Relaxed structures: Pb3GeSe4

In Pb3GeSe4, every Pb atom was replaced by Sn or Ba. Each began in the structure of Pb3GeSe4, and the atoms and the lattice relaxed within its symmetry.

Ba3GeSe4 (P4/mmm), unstable to distortion according to a learned potential, relaxed in PBEsol (GPAW):
{"group": "P4/mmm", "cell": {"a": 4.525, "c": 12.711}, "sites": [["Ba", "1b", 0, 0, 0.5], ["Ba", "2h", 0.5, 0.5, 0.2406], ["Ge", "1a", 0, 0, 0], ["Se", "1c", 0.5, 0.5, 0], ["Se", "1d", 0.5, 0.5, 0.5], ["Se", "2g", 0, 0, 0.2316]]}

Ba3GeSe4 (P4/mmm), held on the lattice of Pb3GeSe4, relaxed in r2SCAN (VASP):
{"group": "P4/mmm", "cell": {"a": 4.286, "c": 12.145}, "sites": [["Ba", "1b", 0, 0, 0.5], ["Ba", "2h", 0.5, 0.5, 0.2436], ["Ge", "1a", 0, 0, 0], ["Se", "1c", 0.5, 0.5, 0], ["Se", "1d", 0.5, 0.5, 0.5], ["Se", "2g", 0, 0, 0.2329]]}

Ba3GeSe4 (P4/mmm), held on the lattice of Pb3GeSe4, relaxed in PBEsol (GPAW):
{"group": "P4/mmm", "cell": {"a": 4.223, "c": 11.978}, "sites": [["Ba", "1b", 0, 0, 0.5], ["Ba", "2h", 0.5, 0.5, 0.2443], ["Ge", "1a", 0, 0, 0], ["Se", "1c", 0.5, 0.5, 0], ["Se", "1d", 0.5, 0.5, 0.5], ["Se", "2g", 0, 0, 0.2325]]}
